Relaxed structures: TaOCl2Br

In TaOCl2Br, every Ta atom was replaced by V, Nb or Sb. Each began in the structure of TaOCl2Br, and the atoms and the lattice relaxed within its symmetry.

TaOCl2Br (C2/m), relaxed in vdW-DF-C09 (SIESTA):
{"group": "C2/m", "cell": {"a": 12.649, "b": 3.81, "c": 10.968, "beta": 120.54}, "sites": [["Br", "4i", 0.1507, 0.5, 0.6979], ["Cl", "4i", 0.1046, 0, 0.9521], ["Cl", "4i", 0.1159, 0, 0.3961], ["O", "4i", 0.1146, 0.5, 0.1742], ["Ta", "4i", 0.1283, 0, 0.1962]]}

VOCl2Br (C2/m), unstable to distortion according to a learned potential, relaxed in rVV10 (our DFT code):
{"group": "C2/m", "cell": {"a": 12.731, "b": 3.596, "c": 10.912, "beta": 121.14}, "sites": [["Br", "4i", 0.1578, 0.5, 0.7028], ["Cl", "4i", 0.1003, 0, 0.9549], ["Cl", "4i", 0.1136, 0, 0.3902], ["O", "4i", 0.1209, 0.5, 0.1853], ["V", "4i", 0.1279, 0, 0.1975]]}

VOCl2Br (C2/m), unstable to distortion according to a learned potential, relaxed in HSE06+D3(BJ) (our DFT code):
{"group": "C2/m", "cell": {"a": 12.718, "b": 3.526, "c": 10.883, "beta": 121.58}, "sites": [["Br", "4i", 0.1646, 0.5, 0.7059], ["Cl", "4i", 0.0985, 0, 0.957], ["Cl", "4i", 0.1109, 0, 0.3832], ["O", "4i", 0.1181, 0.5, 0.1821], ["V", "4i", 0.1259, 0, 0.1955]]}

NbOCl2Br (C2/m), relaxed in rVV10 (our DFT code):
{"group": "C2/m", "cell": {"a": 12.932, "b": 3.841, "c": 11.176, "beta": 120.42}, "sites": [["Br", "4i", 0.1516, 0.5, 0.6981], ["Cl", "4i", 0.1035, 0, 0.9525], ["Cl", "4i", 0.1142, 0, 0.3947], ["Nb", "4i", 0.1294, 0, 0.1975], ["O", "4i", 0.1167, 0.5, 0.177]]}

NbOCl2Br (C2/m), relaxed in HSE06+D3(BJ) (our DFT code):
{"group": "C2/m", "cell": {"a": 12.914, "b": 3.77, "c": 11.141, "beta": 120.72}, "sites": [["Br", "4i", 0.1572, 0.5, 0.701], ["Cl", "4i", 0.1023, 0, 0.954], ["Cl", "4i", 0.1122, 0, 0.3897], ["Nb", "4i", 0.1271, 0, 0.1955], ["O", "4i", 0.1133, 0.5, 0.1732]]}

SbOCl2Br (C2/m), unstable to distortion according to a learned potential, relaxed in rVV10 (our DFT code):
{"group": "C2/m", "cell": {"a": 12.879, "b": 3.831, "c": 11.162, "beta": 119.07}, "sites": [["Br", "4i", 0.148, 0.5, 0.6947], ["Cl", "4i", 0.1096, 0, 0.3988], ["Cl", "4i", 0.1131, 0, 0.9582], ["O", "4i", 0.0876, 0.5, 0.1605], ["Sb", "4i", 0.1287, 0, 0.1972]]}

SbOCl2Br (C2/m), unstable to distortion according to a learned potential, relaxed in HSE06+D3(BJ) (our DFT code):
{"group": "C2/m", "cell": {"a": 12.938, "b": 3.772, "c": 11.191, "beta": 120.63}, "sites": [["Br", "4i", 0.156, 0.5, 0.6984], ["Cl", "4i", 0.1055, 0, 0.9568], ["Cl", "4i", 0.1082, 0, 0.389], ["O", "4i", 0.0998, 0.5, 0.161], ["Sb", "4i", 0.1247, 0, 0.1933]]}

SbOCl2Br (C2/m), unstable to distortion according to a learned potential, relaxed in vdW-DF-C09 (SIESTA):
{"group": "C2/m", "cell": {"a": 12.513, "b": 3.814, "c": 10.97, "beta": 118.07}, "sites": [["Br", "4i", 0.1438, 0.5, 0.6961], ["Cl", "4i", 0.1111, 0, 0.4075], ["Cl", "4i", 0.1184, 0, 0.958], ["O", "4i", 0.0739, 0.5, 0.1572], ["Sb", "4i", 0.128, 0, 0.1982]]}

VOCl2Br (C2/m), held on the lattice of TaOCl2Br, relaxed in r2SCAN+D3(BJ) (our DFT code):
{"group": "C2/m", "cell": {"a": 13.096, "b": 3.802, "c": 11.336, "beta": 121.27}, "sites": [["Br", "4i", 0.1749, 0.5, 0.7185], ["Cl", "4i", 0.0951, 0, 0.96], ["Cl", "4i", 0.1047, 0, 0.3714], ["O", "4i", 0.1157, 0.5, 0.1824], ["V", "4i", 0.1202, 0, 0.1902]]}

VOCl2Br (C2/m), held on the lattice of TaOCl2Br, relaxed in rVV10 (our DFT code):
{"group": "C2/m", "cell": {"a": 12.931, "b": 3.847, "c": 11.207, "beta": 120.54}, "sites": [["Br", "4i", 0.1695, 0.5, 0.7165], ["Cl", "4i", 0.0974, 0, 0.958], ["Cl", "4i", 0.1065, 0, 0.3809], ["O", "4i", 0.117, 0.5, 0.1864], ["V", "4i", 0.1214, 0, 0.1941]]}

VOCl2Br (C2/m), held on the lattice of TaOCl2Br, relaxed in HSE06+D3(BJ) (our DFT code):
{"group": "C2/m", "cell": {"a": 12.903, "b": 3.786, "c": 11.168, "beta": 120.76}, "sites": [["Br", "4i", 0.1764, 0.5, 0.7205], ["Cl", "4i", 0.0958, 0, 0.9599], ["Cl", "4i", 0.103, 0, 0.3727], ["O", "4i", 0.1146, 0.5, 0.1833], ["V", "4i", 0.1193, 0, 0.191]]}
